Relaxed structures: InSb

One point defect at a time was put into InSb: In vacancy; Sb vacancy; O interstitial. The perfect cell has 32 atoms. Its lattice was held, and the atoms relaxed.

A neutral Sb vacancy in InSb (F-43m), 32-atom cell, relaxed in LDA (VASP):
{"group": "I-43m", "cell": {"a": 12.918}, "sites": [["In", "8c", 0.1049, 0.1049, 0.8951], ["In", "24g", 0.1269, 0.1269, 0.3731], ["Sb", "6b", 0, 0, 0.5], ["Sb", "24g", 0.0021, 0.2448, 0.7552]]}

A neutral O interstitial in InSb (F-43m), 32-atom cell, relaxed in LDA (VASP):
33
Lattice="6.4592 -6.4592 -6.4592 6.4592 6.4592 6.4592 -6.4592 -6.4592 6.4592" pbc="T T T"
In 6.492 -6.416 -6.324
Sb 4.833 -4.815 -4.762
In 3.214 -6.444 -3.165
In 6.433 -3.195 -3.141
Sb 4.959 -7.897 -1.55
Sb 1.628 -4.812 -1.551
Sb 8.145 -4.738 -1.571
Sb 4.832 -1.553 -1.551
In 3.225 -3.188 0.037
In -0.013 -6.381 0.068
In 6.56 -6.322 0.055
In 9.747 -3.148 0.054
In 6.461 0.058 0.064
Sb 4.808 -4.824 1.634
Sb 1.563 -8.065 1.653
Sb -1.647 -4.812 1.699
Sb 1.609 -1.632 1.704
Sb 8.072 -1.589 1.659
Sb 4.881 1.622 1.753
In 3.217 -6.478 3.239
In 6.374 -3.166 3.22
In -0.043 -3.212 3.337
In 3.209 0.01 3.299
In 6.478 3.258 3.322
Sb 1.619 -4.865 4.849
Sb 4.892 -7.988 4.903
Sb 4.852 -1.564 4.912
O -3.444 -4.092 5.068
In 3.267 -3.286 6.426
In -2.953 -2.978 6.689
Sb 1.581 -1.727 7.984
In 3.214 -0.169 9.562
Sb 1.427 1.372 11.018
